Relaxed structures: Ga2AlAs2Sb

One point defect at a time was put into Ga2AlAs2Sb: As vacancy (next to 2 Al and 2 Ga); Sb vacancy. The perfect cell has 30 atoms. Its lattice was held, and the atoms relaxed.

A neutral As vacancy (next to 2 Al and 2 Ga) in Ga2AlAs2Sb (Imm2), 30-atom cell, relaxed in PBEsol:
29
Lattice="4.1223 8.2431 0 8.2446 -4.1215 0 -2.0611 6.1823 -8.7149" pbc="T T T"
Ga 2.055 6.183 -8.654
Ga 6.19 10.303 -8.654
As 6.232 4.239 -7.487
As 2.013 12.247 -7.487
As 2.061 4.122 -7.302
As 6.143 8.212 -7.312
As 2.101 8.274 -7.312
Ga -0.066 4.022 -5.989
Ga 8.243 4.126 -6.009
Ga 4.188 4.221 -5.989
Ga 8.246 8.238 -6.009
Ga 4.122 8.243 -5.788
Sb 8.251 2.007 -4.423
Sb 4.116 2.115 -4.423
Sb 8.245 6.182 -4.396
Sb 3.93 6.119 -4.17
Sb 4.315 10.367 -4.17
Al 6.183 2.061 -2.809
Al 10.316 6.112 -2.759
Al 6.173 6.253 -2.759
Al 2.326 2.45 -2.41
Al 1.796 5.794 -2.41
As 6.128 -0.015 -1.427
As 2.094 0.129 -1.382
As 10.273 3.993 -1.382
As 6.239 4.137 -1.427
Ga 8.363 0.188 -0.321
Ga 4.004 3.934 -0.321
Ga 4.122 8.243 -0.008

A neutral Sb vacancy in Ga2AlAs2Sb (Imm2), 30-atom cell, relaxed in PBEsol:
29
Lattice="4.1223 8.2431 0 8.2446 -4.1215 0 -2.0611 6.1823 -8.7149" pbc="T T T"
Ga 6.15 2.122 -8.662
Ga 2.095 10.243 -8.662
Ga 6.183 10.304 -8.706
As 2.081 4.142 -7.32
As 6.201 4.204 -7.295
As 2.044 8.16 -7.295
As 6.163 8.222 -7.32
As 2.061 12.365 -7.306
Ga 0.017 4.016 -5.923
Ga 8.245 4.122 -5.881
Ga 4.133 4.739 -5.92
Ga 4.112 7.626 -5.92
Ga 8.228 8.349 -5.923
Sb 4.193 2.37 -4.442
Sb 4.051 9.994 -4.442
Sb 8.549 1.995 -4.283
Sb 7.94 6.248 -4.283
Al 2.061 2.061 -2.825
Al 6.293 2.086 -2.774
Al 2.661 6.174 -2.805
Al 5.583 6.191 -2.805
Al 10.197 6.157 -2.774
As 1.978 0.002 -1.428
As 6.183 0 -1.401
As 2.144 4.119 -1.428
As 10.322 4.08 -1.395
As 6.167 4.163 -1.395
Ga 4.05 -0.033 -0.049
Ga 8.317 0.033 -0.049
